Trigonal InGa3BSb5 from first principles

The starting structure is that of InGa4Sb5 (R3m), with 1/4 of the Ga replaced by B in one ordered arrangement.

The geometry is from r2SCAN (our DFT code, 500 eV cutoff) under symmetry constraints. Values from PBEsol (our DFT code), the machine-learned potential PET-OMat-S and rMS-RPBEl (VASP) follow a separate relaxation.

Computing times, on virtual CPUs of a shared AMD EPYC server
Method | k-points | One run
r2SCAN (our DFT code) | 9×9×9 | 2.4 min on 2 CPUs
PBEsol (our DFT code) | 9×9×9 | 2.6 min on 1 CPU
rMS-RPBEl (VASP) | 9×9×9 | not given
r2SCAN+SOC (our DFT code) | 9×9×9 | 2 min on 6 CPUs
HSE06 (our DFT code) | 9×9×9 | 2.2 min on 16 CPUs
HSE03 (our DFT code) | 9×9×9 | 2.1 min on 16 CPUs
PET-OMat-S | n/a | under 1 s on 1 CPU
One run is the wall time to compute the 10-atom cell from scratch, at fixed geometry with those k-points, plus any analysis of its bands, orbitals and charges, which differs between methods.

rMS-RPBEl is a regularised meta-GGA “made simple”, meant for molecules on metals. The density of states is a broadened average over interpolated bands, and can be 20% or more from the value at the Fermi level itself.

The crystal is trigonal (R3m). Its primitive cell in POSCAR format:
InGa3BSb5
1.0
4.2751 0 0
-2.1376 -3.7024 0
0 2.4682 -17.6243
B Ga In Sb
1 3 1 5
Direct
0.402 0.804 0.2059
0.0058 0.0115 0.0173
0.7958 0.5916 0.3873
0.1964 0.3928 0.5892
0.6019 0.2038 0.8057
0.0559 0.1118 0.1676
0.4452 0.8903 0.3355
0.8458 0.6916 0.5374
0.2462 0.4925 0.7387
0.6551 0.3102 0.9653

At 0 K, r2SCAN finds no imaginary vibration at the zone centre.

Property | r2SCAN | PBEsol | PET-OMat-S | rMS-RPBEl
Formation energy (eV/atom) | 0.007 | 0.114 | 0.097 | 0.088
Volume per atom (Å³) | 27.90 | 27.47 | 28.83 | 28.33
Bulk modulus (GPa) | n/a | n/a | 47 | n/a
Density of states at E_F (states/eV per atom) | 0.05 | 0.07 | n/a | 0.06
Highest phonon at Γ (cm⁻¹) | 529 | 525 | 516 | n/a

It has no band gap in r2SCAN. It has none in HSE06 or HSE03 either. BLYP in the program VASP disagrees on the volume per atom, giving 30.91 Å³.